Relaxed structures: Ru2PtAgAl

A uniaxial stress strained Ru2PtAgAl along [110]. Positive strain is tensile. The atoms and the rest of the lattice relaxed, so that the only stress is the imposed one.

Ru2PtAgAl (I4mm), +1.5% uniaxial strain along [110], relaxed in PBEsol (VASP):
{"group": "Fmm2", "cell": {"a": 4.063, "b": 4.109, "c": 17.23}, "sites": [["Ag", "4a", 0, 0, 0.8044], ["Al", "4a", 0, 0, 0.9997], ["Pt", "4a", 0, 0, 0.1909], ["Ru", "4a", 0, 0, 0.4164], ["Ru", "4a", 0, 0, 0.5886]]}

Ru2PtAgAl (I4mm), +3% uniaxial strain along [110], relaxed in PBEsol (VASP):
{"group": "Fmm2", "cell": {"a": 4.078, "b": 4.17, "c": 16.988}, "sites": [["Ag", "4a", 0, 0, 0.8044], ["Al", "4a", 0, 0, 0.9995], ["Pt", "4a", 0, 0, 0.1912], ["Ru", "4a", 0, 0, 0.4164], ["Ru", "4a", 0, 0, 0.5885]]}

Ru2PtAgAl (I4mm), +4.5% uniaxial strain along [110], relaxed in PBEsol (VASP):
{"group": "Fmm2", "cell": {"a": 4.095, "b": 4.231, "c": 16.752}, "sites": [["Ag", "4a", 0, 0, 0.8044], ["Al", "4a", 0, 0, 0.9993], ["Pt", "4a", 0, 0, 0.1915], ["Ru", "4a", 0, 0, 0.4164], ["Ru", "4a", 0, 0, 0.5885]]}

Ru2PtAgAl (I4mm), +4.5% uniaxial strain along [110], other dimensions held, relaxed in PBEsol (VASP):
{"group": "Fmm2", "cell": {"a": 4.049, "b": 4.231, "c": 17.478}, "sites": [["Ag", "4a", 0, 0, 0.8042], ["Al", "4a", 0, 0, 0], ["Pt", "4a", 0, 0, 0.1897], ["Ru", "4a", 0, 0, 0.4175], ["Ru", "4a", 0, 0, 0.5886]]}
